Relaxed structures: W3MoS6Te2

In W3MoS6Te2, a fraction x of the S atoms was replaced by Se. Every composition used one cell of 12 atoms with 6 of these sites, and the atoms and the lattice relaxed.

W3MoSeS5Te2 (Pm), relaxed in r2SCAN+D3(BJ) (VASP):
{"group": "Pm", "cell": {"a": 5.641, "b": 3.276, "c": 13.207, "beta": 92.23}, "sites": [["Mo", "1a", 0.3057, 0, 0.2658], ["S", "1a", 0.3416, 0, 0.6186], ["S", "1a", 0.3631, 0, 0.8524], ["S", "1a", 0.6569, 0, 0.3779], ["S", "1b", 0.1357, 0.5, 0.1506], ["S", "1b", 0.1585, 0.5, 0.3836], ["Se", "1b", 0.843, 0.5, 0.6115], ["Te", "1a", 0.6309, 0, 0.1206], ["Te", "1b", 0.8691, 0.5, 0.8805], ["W", "1a", 0.6774, 0, 0.7362], ["W", "1b", 0.1966, 0.5, 0.7359], ["W", "1b", 0.8214, 0.5, 0.2665]]}

W3MoSeS5Te2 (Pm), relaxed in PBE+D3(BJ) (VASP):
{"group": "Pm", "cell": {"a": 5.601, "b": 3.256, "c": 12.896, "beta": 92.18}, "sites": [["Mo", "1a", 0.3069, 0, 0.2651], ["S", "1a", 0.341, 0, 0.6156], ["S", "1a", 0.3619, 0, 0.8574], ["S", "1a", 0.6571, 0, 0.381], ["S", "1b", 0.1373, 0.5, 0.1458], ["S", "1b", 0.1599, 0.5, 0.3863], ["Se", "1b", 0.8421, 0.5, 0.6076], ["Te", "1a", 0.6308, 0, 0.1148], ["Te", "1b", 0.8688, 0.5, 0.8867], ["W", "1a", 0.6772, 0, 0.7372], ["W", "1b", 0.1954, 0.5, 0.7368], ["W", "1b", 0.8218, 0.5, 0.2657]]}

W3MoSe3S3Te2 (Pm), relaxed in PBE+D3(BJ) (VASP):
{"group": "Pm", "cell": {"a": 5.678, "b": 3.286, "c": 12.907, "beta": 90.75}, "sites": [["Mo", "1a", 0.3217, 0, 0.2667], ["S", "1a", 0.3351, 0, 0.6166], ["S", "1a", 0.663, 0, 0.3823], ["S", "1b", 0.1652, 0.5, 0.3852], ["Se", "1a", 0.3422, 0, 0.8684], ["Se", "1b", 0.1571, 0.5, 0.135], ["Se", "1b", 0.8369, 0.5, 0.6065], ["Te", "1a", 0.6535, 0, 0.1188], ["Te", "1b", 0.8463, 0.5, 0.8825], ["W", "1a", 0.6656, 0, 0.7351], ["W", "1b", 0.1808, 0.5, 0.7351], ["W", "1b", 0.8326, 0.5, 0.2679]]}

W3MoSe5STe2 (Pm), relaxed in r2SCAN+D3(BJ) (VASP):
{"group": "Pm", "cell": {"a": 5.779, "b": 3.343, "c": 13.372, "beta": 90.83}, "sites": [["Mo", "1a", 0.3173, 0, 0.2629], ["S", "1b", 0.1644, 0.5, 0.3756], ["Se", "1a", 0.3342, 0, 0.6142], ["Se", "1a", 0.3436, 0, 0.8631], ["Se", "1a", 0.6637, 0, 0.3842], ["Se", "1b", 0.157, 0.5, 0.1371], ["Se", "1b", 0.8371, 0.5, 0.6176], ["Te", "1a", 0.6533, 0, 0.1243], ["Te", "1b", 0.8459, 0.5, 0.8795], ["W", "1a", 0.6686, 0, 0.739], ["W", "1b", 0.1781, 0.5, 0.739], ["W", "1b", 0.837, 0.5, 0.2636]]}

W3MoSe5STe2 (Pm), relaxed in PBE+D3(BJ) (VASP):
{"group": "Pm", "cell": {"a": 5.738, "b": 3.32, "c": 13.05, "beta": 90.81}, "sites": [["Mo", "1a", 0.318, 0, 0.2621], ["S", "1b", 0.1652, 0.5, 0.3785], ["Se", "1a", 0.3337, 0, 0.6105], ["Se", "1a", 0.3428, 0, 0.8692], ["Se", "1a", 0.6636, 0, 0.3878], ["Se", "1b", 0.1583, 0.5, 0.1314], ["Se", "1b", 0.8368, 0.5, 0.6139], ["Te", "1a", 0.6528, 0, 0.1184], ["Te", "1b", 0.8457, 0.5, 0.8855], ["W", "1a", 0.6681, 0, 0.7399], ["W", "1b", 0.1778, 0.5, 0.7401], ["W", "1b", 0.8371, 0.5, 0.2627]]}

W3MoSe6Te2 (Pm), relaxed in r2SCAN+D3(BJ) (VASP):
{"group": "Pm", "cell": {"a": 5.807, "b": 3.359, "c": 13.458, "beta": 90.83}, "sites": [["Mo", "1a", 0.3192, 0, 0.2599], ["Se", "1a", 0.3367, 0, 0.6164], ["Se", "1a", 0.3451, 0, 0.8627], ["Se", "1a", 0.662, 0, 0.3799], ["Se", "1b", 0.1546, 0.5, 0.1372], ["Se", "1b", 0.1632, 0.5, 0.3834], ["Se", "1b", 0.8384, 0.5, 0.6198], ["Te", "1a", 0.6515, 0, 0.1213], ["Te", "1b", 0.8479, 0.5, 0.8792], ["W", "1a", 0.6705, 0, 0.7401], ["W", "1b", 0.1799, 0.5, 0.7399], ["W", "1b", 0.8309, 0.5, 0.2601]]}

W3MoSe6Te2 (Pm), relaxed in PBE+D3(BJ) (VASP):
{"group": "Pm", "cell": {"a": 5.766, "b": 3.336, "c": 13.131, "beta": 90.79}, "sites": [["Mo", "1a", 0.32, 0, 0.2591], ["Se", "1a", 0.3363, 0, 0.6127], ["Se", "1a", 0.3441, 0, 0.8687], ["Se", "1a", 0.6621, 0, 0.3836], ["Se", "1b", 0.1561, 0.5, 0.1315], ["Se", "1b", 0.1642, 0.5, 0.3869], ["Se", "1b", 0.8378, 0.5, 0.6159], ["Te", "1a", 0.6514, 0, 0.1156], ["Te", "1b", 0.8475, 0.5, 0.8851], ["W", "1a", 0.6699, 0, 0.741], ["W", "1b", 0.1792, 0.5, 0.7407], ["W", "1b", 0.8314, 0.5, 0.2593]]}
